Relaxed structures: GaAl

The outermost plane of Al on both faces of a (10-10) film of GaAl was replaced by Zn, In or Sn. The film has 20 atoms in its cell. They relaxed, at the in-plane lattice that an earlier step gave it.

A (10-10) film of GaAl, about 8 Å thick ({211} on the underlying cubic axes), relaxed in PBEsol (GPAW):
20
Lattice="14.3214 0 0 0 2.8655 0 0 0 20.483" pbc="T T F"
Ga 9.376 1.433 6.609
Al 2.29 1.433 6.735
Ga 4.678 0 7.417
Al 11.669 0 7.48
Ga 14.096 1.433 7.898
Al 7.023 1.433 8.071
Al 2.34 0 9.075
Ga 9.428 0 9.056
Al 11.952 1.433 9.904
Ga 4.803 1.433 9.976
Ga 14.293 0 10.507
Al 7.143 0 10.579
Al 2.433 1.433 11.408
Ga 9.667 1.433 11.427
Al 12.072 0 12.412
Ga 4.999 0 12.585
Al 7.426 1.433 13.003
Ga 0.096 1.433 13.066
Al 2.484 0 13.748
Ga 9.719 0 13.874

A (10-10) film of GaAl, about 8 Å thick ({211} on the underlying cubic axes), with Zn for the outermost Al, relaxed in PBEsol (GPAW):
20
Lattice="14.3214 0 0 0 2.8655 0 0 0 20.2657" pbc="T T F"
Ga 9.438 1.433 6.536
Zn 2.396 1.433 6.695
Ga 4.663 0 7.351
Al 11.736 0 7.416
Ga 14.207 1.433 7.663
Al 7.034 1.433 7.922
Al 2.339 0 8.954
Ga 9.444 0 8.963
Al 11.978 1.433 9.836
Ga 4.768 1.433 9.927
Ga 0.006 0 10.339
Al 7.117 0 10.429
Al 2.435 1.433 11.312
Ga 9.652 1.433 11.303
Al 12.061 0 12.343
Ga 4.888 0 12.603
Al 7.359 1.433 12.85
Ga 0.111 1.433 12.914
Zn 2.378 0 13.571
Ga 9.657 0 13.729

A (10-10) film of GaAl, about 8 Å thick ({211} on the underlying cubic axes), with In for the outermost Al, relaxed in PBEsol (GPAW):
20
Lattice="14.3214 0 0 0 2.8655 0 0 0 20.2657" pbc="T T F"
In 2.213 1.433 6.227
Ga 9.391 1.433 6.457
Ga 4.739 0 7.311
Al 11.682 0 7.37
Ga 14.102 1.433 7.888
Al 7.062 1.433 7.975
Al 2.354 0 8.928
Ga 9.447 0 8.946
Ga 4.775 1.433 9.829
Al 11.951 1.433 9.81
Ga -0.001 0 10.437
Al 7.144 0 10.455
Al 2.42 1.433 11.338
Ga 9.648 1.433 11.32
Al 12.033 0 12.29
Ga 4.994 0 12.378
Al 7.414 1.433 12.895
Ga 0.035 1.433 12.955
Ga 9.704 0 13.809
In 2.561 0 14.039

A (10-10) film of GaAl, about 8 Å thick ({211} on the underlying cubic axes), with Sn for the outermost Al, relaxed in PBEsol (GPAW):
20
Lattice="14.3214 0 0 0 2.8655 0 0 0 20.2657" pbc="T T F"
Sn 2.247 1.433 6.365
Ga 9.418 1.433 6.47
Ga 4.799 0 7.399
Al 11.68 0 7.375
Ga 14.05 1.433 7.779
Al 7.123 1.433 7.967
Al 2.382 0 8.919
Ga 9.465 0 8.944
Al 11.959 1.433 9.816
Ga 4.744 1.433 9.917
Ga 0.03 0 10.349
Al 7.137 0 10.45
Al 2.392 1.433 11.347
Ga 9.63 1.433 11.321
Al 11.972 0 12.299
Ga 5.046 0 12.487
Al 7.416 1.433 12.891
Ga 14.296 1.433 12.867
Ga 9.677 0 13.796
Sn 2.526 0 13.901
